Relaxed structures: Mg2InPN4

In Mg2InPN4, a fraction x of the P atoms was replaced by As. Every composition used one cell of 16 atoms with 2 of these sites, and the atoms and the lattice relaxed.

Mg2InPN4 (Pmn21), relaxed in PBEsol (VASP):
{"group": "Pmn2_1", "cell": {"a": 6.42, "b": 5.668, "c": 5.236}, "sites": [["In", "2a", 0, 0.6481, 0.5017], ["Mg", "4b", 0.2473, 0.8308, 0.9997], ["N", "2a", 0, 0.3116, 0.3219], ["N", "2a", 0, 0.6065, 0.9155], ["N", "4b", 0.2081, 0.1806, 0.8948], ["P", "2a", 0, 0.3245, 0.0066]]}

Mg2InPN4 (Pmn21), relaxed in MS-B86bl (VASP):
{"group": "Pmn2_1", "cell": {"a": 6.47, "b": 5.7, "c": 5.273}, "sites": [["In", "2a", 0, 0.6479, 0.5022], ["Mg", "4b", 0.2474, 0.83, 0.9995], ["N", "2a", 0, 0.3101, 0.3204], ["N", "2a", 0, 0.6053, 0.9172], ["N", "4b", 0.2066, 0.1805, 0.8946], ["P", "2a", 0, 0.3242, 0.0067]]}

Mg2InPN4 (Pmn21), relaxed in vdW-DF-cx (SIESTA):
{"group": "Pmn2_1", "cell": {"a": 6.486, "b": 5.731, "c": 5.292}, "sites": [["In", "2a", 0, 0.6472, 0.5019], ["Mg", "4b", 0.2473, 0.831, 0.9995], ["N", "2a", 0, 0.3102, 0.3227], ["N", "2a", 0, 0.6075, 0.9163], ["N", "4b", 0.2085, 0.1799, 0.894], ["P", "2a", 0, 0.3248, 0.0068]]}

Mg4In2AsPN8 (Pm), relaxed in r2SCAN (VASP):
{"group": "Pm", "cell": {"a": 5.28, "b": 6.525, "c": 5.72, "beta": 90.15}, "sites": [["As", "1a", 0.9924, 0, 0.6755], ["In", "1a", 0.4998, 0, 0.3435], ["In", "1b", 0.9987, 0.5, 0.6456], ["Mg", "2c", 0.0004, 0.2538, 0.1704], ["Mg", "2c", 0.5009, 0.2585, 0.8329], ["N", "1a", 0.0868, 0, 0.3719], ["N", "1a", 0.6531, 0, 0.691], ["N", "1b", 0.1828, 0.5, 0.3138], ["N", "1b", 0.5871, 0.5, 0.6048], ["N", "2c", 0.1094, 0.2231, 0.8277], ["N", "2c", 0.6067, 0.2955, 0.1831], ["P", "1b", 0.4951, 0.5, 0.3258]]}

Mg4In2AsPN8 (Pm), relaxed in MS-B86bl (VASP):
{"group": "Pm", "cell": {"a": 5.327, "b": 6.572, "c": 5.773, "beta": 90.16}, "sites": [["As", "1a", 0.9924, 0, 0.6748], ["In", "1a", 0.4992, 0, 0.3446], ["In", "1b", 0.9984, 0.5, 0.6445], ["Mg", "2c", 0.0001, 0.2542, 0.1712], ["Mg", "2c", 0.5009, 0.2588, 0.8322], ["N", "1a", 0.0873, 0, 0.3713], ["N", "1a", 0.6526, 0, 0.6911], ["N", "1b", 0.1838, 0.5, 0.3141], ["N", "1b", 0.5873, 0.5, 0.6041], ["N", "2c", 0.1093, 0.2237, 0.8284], ["N", "2c", 0.6066, 0.2961, 0.1828], ["P", "1b", 0.4955, 0.5, 0.3263]]}

Mg4In2AsPN8 (Pm), relaxed in vdW-DF-cx (SIESTA):
{"group": "Pm", "cell": {"a": 5.345, "b": 6.593, "c": 5.803, "beta": 90.23}, "sites": [["As", "1a", 0.9928, 0, 0.6743], ["In", "1a", 0.4996, 0, 0.3441], ["In", "1b", 0.9982, 0.5, 0.6443], ["Mg", "2c", 0.5015, 0.259, 0.8329], ["Mg", "2c", 0.9999, 0.2542, 0.1705], ["N", "1a", 0.0879, 0, 0.369], ["N", "1a", 0.6506, 0, 0.6906], ["N", "1b", 0.1811, 0.5, 0.3146], ["N", "1b", 0.5884, 0.5, 0.6065], ["N", "2c", 0.1101, 0.2253, 0.8293], ["N", "2c", 0.607, 0.2945, 0.1822], ["P", "1b", 0.495, 0.5, 0.327]]}

Mg2InAsN4 (Pmn21), relaxed in PBEsol (VASP):
{"group": "Pmn2_1", "cell": {"a": 6.605, "b": 5.804, "c": 5.351}, "sites": [["As", "2a", 0, 0.3277, 0.0059], ["In", "2a", 0, 0.6543, 0.501], ["Mg", "4b", 0.2479, 0.8316, 0.9997], ["N", "2a", 0, 0.3155, 0.3435], ["N", "2a", 0, 0.6276, 0.9065], ["N", "4b", 0.2213, 0.1736, 0.8892]]}

Mg2InAsN4 (Pmn21), relaxed in vdW-DF-cx (SIESTA):
{"group": "Pmn2_1", "cell": {"a": 6.688, "b": 5.876, "c": 5.415}, "sites": [["As", "2a", 0, 0.3281, 0.006], ["In", "2a", 0, 0.654, 0.5008], ["Mg", "4b", 0.248, 0.8313, 0.9996], ["N", "2a", 0, 0.3147, 0.3453], ["N", "2a", 0, 0.6295, 0.9065], ["N", "4b", 0.2221, 0.1725, 0.8884]]}
